Crystal record: CsAgTeS3 (P21/c)

The starting structure is a calculated one from the Materials Cloud three-dimensional crystals database, as copied in the data set Massive Atomic Diversity.

How was it computed?
PBEsol: plane-wave DFT (our DFT code), gave the structure
HSE06: hybrid DFT (our DFT code), at the PBEsol geometry
HISS+SOC: hybrid DFT (our DFT code), at the PBEsol geometry

Computing times, on virtual CPUs of a shared AMD EPYC server
Method | k-points | One run
PBEsol (our DFT code) | 3×2×3 | 69 s on 2 CPUs
r2SCAN (VASP) | 3×2×3 | not given
HSE06 (our DFT code) | 2×1×2 | 61 s on 2 CPUs
HISS+SOC (our DFT code) | 2×1×2 | 1.7 min on 8 CPUs
One run is the wall time to compute the 24-atom cell from scratch, at fixed geometry with those k-points, plus any analysis of its bands, orbitals and charges, which differs between methods.

The formation energy's elemental references include the S8 molecule. HISS is a doubly range-separated hybrid on PBE, with exact exchange only at middle range.

Where are the atoms?
data_CsAgTeS3
_symmetry_space_group_name_H-M 'P21/c'
_symmetry_Int_Tables_number 14
_cell_length_a 7.789
_cell_length_b 10.703
_cell_length_c 8.47
_cell_angle_alpha 90
_cell_angle_beta 105.73
_cell_angle_gamma 90
loop_
_atom_site_label
_atom_site_fract_x
_atom_site_fract_y
_atom_site_fract_z
S1 0.249 0.0524 0.4062
S2 0.2498 0.4518 0.4659
S3 0.6204 0.2712 0.2784
Ag1 0.4256 0.2518 0.4806
Te1 0.5697 0.4932 0.2685
Cs1 0.0131 0.7615 0.3813

What does the calculation predict?
Property | Method and value
Band gap (eV) | PBEsol gives 1.59, HSE06 gives 2.60, HISS+SOC gives 2.98
Formation energy (eV/atom) | PBEsol gives −0.450
Volume per atom (Å³) | PBEsol gives 28.32
Bulk modulus (GPa) | PBEsol gives 18
Harmonic-mean electron mass (m_e) | PBEsol gives 3.014

In PBEsol the gap is direct; the valence edge is mainly S p and Ag d; the conduction edge is mainly S p and Te p. The machine-learned potential MACE-MPA-0 disagrees on the volume per atom, giving 31.90 Å³.

What is known of its stability?
At 0 K, PBEsol finds no imaginary vibration at the zone centre.